Li2GeTe3 (Cc)

This crystal was derived from Cu2SiTe3 (Imm2) by replacing Cu by Li, then replacing Si by Ge, then rearranging the Ge and Li atoms into a pattern of space group Cc.

Method
PBEsol: plane-wave DFT (GPAW), gave the structure
HSE06: hybrid DFT (our DFT code), at the PBEsol geometry
HSE12: hybrid DFT (our DFT code), at the PBEsol geometry

Computing times, on virtual CPUs of a shared AMD EPYC server
Method | k-points | One run
PBEsol (GPAW) | 4×4×4 | not given
HSE06 (our DFT code) | 3×3×3 | 1.8 min on 2 CPUs
HSE12 (our DFT code) | 3×3×3 | 2 min on 2 CPUs
One run is the wall time to compute the 12-atom cell from scratch, at fixed geometry with those k-points, plus any analysis of its bands, orbitals and charges, which differs between methods. Semilocal runs correct the energies, forces and stresses of HSE06 (our DFT code) and HSE12 (our DFT code) for a coarse k-mesh, and a single run's time leaves them out.

An atom moved by 0.8 Å as the cell relaxed, so its bonds may not be those that it was built with. The cell's proportions changed by 54% as it relaxed. Spin-orbit coupling is left out of the properties listed below, though the crystal holds Te. HSE12 is a refit of the screened hybrid HSE06, with more exact exchange. The HSE06 k-mesh is coarse, which can put its gap about 0.1 eV off.

Structure
data_Li2GeTe3
_symmetry_space_group_name_H-M 'Cc'
_symmetry_Int_Tables_number 9
_cell_length_a 6.818
_cell_length_b 13.541
_cell_length_c 7.213
_cell_angle_alpha 90
_cell_angle_beta 91.19
_cell_angle_gamma 90
loop_
_atom_site_label
_atom_site_fract_x
_atom_site_fract_y
_atom_site_fract_z
Li1 0.2499 0.2348 0.4688
Ge1 0.2554 0.0817 0.9625
Li2 0.2611 0.3867 0.0983
Te1 0.1237 0.2449 0.8258
Te2 0.1272 0.4303 0.4561
Te3 0.082 0.0658 0.2877

Properties
Band gap (eV): PBEsol gives 0.51, HSE06 gives 1.09, HSE12 gives 1.29
Formation energy (eV/atom): PBEsol gives −0.473
Volume per atom (Å³): PBEsol gives 27.74
Harmonic-mean electron mass (m_e): PBEsol gives 0.525, HSE06 gives 0.500, HSE12 gives 0.491

In PBEsol the gap is indirect; the valence edge is mainly Te p; the conduction edge is mainly Te p and Ge s. r2SCAN in our DFT code has no result, as it relaxes the crystal to another structure. The machine-learned potential MACE-MPA-0 has no result, as it relaxes the crystal to another structure.